Relaxed structures: VRu

In VRu, a fraction x of the V atoms was replaced by Cr. Every composition used one cell of 8 atoms with 4 of these sites, and the atoms and the lattice relaxed.

VRu (Pm-3m), relaxed in PBEsol (our DFT code):
{"group": "Pm-3m", "cell": {"a": 2.971}, "sites": [["Ru", "1b", 0.5, 0.5, 0.5], ["V", "1a", 0, 0, 0]]}

VRu (Pm-3m), relaxed in r2SCAN-L (VASP):
{"group": "Pm-3m", "cell": {"a": 3.001}, "sites": [["Ru", "1b", 0.5, 0.5, 0.5], ["V", "1a", 0, 0, 0]]}

VRu (Pm-3m), relaxed in HSE06 (our DFT code):
{"group": "Pm-3m", "cell": {"a": 2.97}, "sites": [["Ru", "1b", 0.5, 0.5, 0.5], ["V", "1a", 0, 0, 0]]}

V3CrRu4 (Im-3m), spin-polarized, relaxed in r2SCAN (VASP) (doubtful):
{"group": "Im-3m", "cell": {"a": 5.994}, "sites": [["Cr", "2a", 0, 0, 0], ["Ru", "8c", 0.25, 0.25, 0.25], ["V", "6b", 0, 0, 0.5]]}

VCrRu2 (P4/mmm), spin-polarized, relaxed in PBEsol (our DFT code):
{"group": "P4/mmm", "cell": {"a": 4.192, "c": 2.956}, "sites": [["Cr", "1a", 0, 0, 0], ["Ru", "2e", 0, 0.5, 0.5], ["V", "1c", 0.5, 0.5, 0]]}

VCrRu2 (P4/mmm), spin-polarized, relaxed in r2SCAN (VASP):
{"group": "P4/mmm", "cell": {"a": 4.219, "c": 3.02}, "sites": [["Cr", "1a", 0, 0, 0], ["Ru", "2e", 0, 0.5, 0.5], ["V", "1c", 0.5, 0.5, 0]]}

VCrRu2 (P4/mmm), spin-polarized, relaxed in r2SCAN-L (VASP):
{"group": "P4/mmm", "cell": {"a": 4.241, "c": 3.004}, "sites": [["Cr", "1a", 0, 0, 0], ["Ru", "2e", 0, 0.5, 0.5], ["V", "1c", 0.5, 0.5, 0]]}

VCr3Ru4 (Im-3m), spin-polarized, unstable to distortion according to a learned potential, relaxed in r2SCAN (VASP):
{"group": "Im-3m", "cell": {"a": 5.986}, "sites": [["Cr", "6b", 0, 0, 0.5], ["Ru", "8c", 0.25, 0.25, 0.25], ["V", "2a", 0, 0, 0]]}

CrRu (Pm-3m), spin-polarized, relaxed in PBEsol (our DFT code):
{"group": "Pm-3m", "cell": {"a": 2.943}, "sites": [["Cr", "1a", 0, 0, 0], ["Ru", "1b", 0.5, 0.5, 0.5]]}

CrRu (Pm-3m), spin-polarized, relaxed in r2SCAN-L (VASP):
{"group": "Pm-3m", "cell": {"a": 2.985}, "sites": [["Cr", "1a", 0, 0, 0], ["Ru", "1b", 0.5, 0.5, 0.5]]}
